Ga3B3N5P (P-6m2)

This crystal was built from Al3B3N5P (P-6m2; itself made from BN by substitution) by replacing Al by Ga.

How was it computed?
Structure relaxed by rev-vdW-DF2 in the program VASP. Also run on that structure: the hybrid HSE06@PBE (GPAW).

Computing times, on virtual CPUs of a shared server
Method | k-points | One run
rev-vdW-DF2 (VASP) | 13×13×2 | not given
HSE06@PBE (GPAW) | 7×7×1 | 1.9 min on 4 CPUs
One run is the wall time to compute the 12-atom cell from scratch, at fixed geometry with those k-points, plus any analysis of its bands, orbitals and charges, which differs between methods.

A machine-learned potential finds that this structure, once disturbed, distorts and gains at least 457 meV per atom. The formation energy's elemental references include orthorhombic P.

Where are the atoms?
The crystal is hexagonal (P-6m2). Its primitive cell in extended XYZ format, in Å:
12
Lattice="3.0359 0 0 -1.518 2.6292 0 0 0 20.5895" pbc="T T T"
B 0 0 6.976
B 0 0 13.614
B 0 0 10.295
N 1.518 0.876 17.019
N 0 1.753 0
N 1.518 0.876 3.571
N 0 1.753 6.972
N 0 1.753 13.617
Ga 0 0 0
Ga 0 0 17.016
Ga 0 0 3.574
P 1.518 0.876 10.295

Ga has 3 N at 1.75 Å.

What does the calculation predict?
Property | Method and value
Band gap (eV) | rev-vdW-DF2 gives 0.25, HSE06@PBE gives 0.53
Formation energy (eV/atom) | rev-vdW-DF2 gives 0.094
Volume per atom (Å³) | rev-vdW-DF2 gives 13.70

The rev-vdW-DF2 gap is so narrow that the bands may be crossed or inverted.

What is known of its stability?
In rev-vdW-DF2 it is unstable against its elements.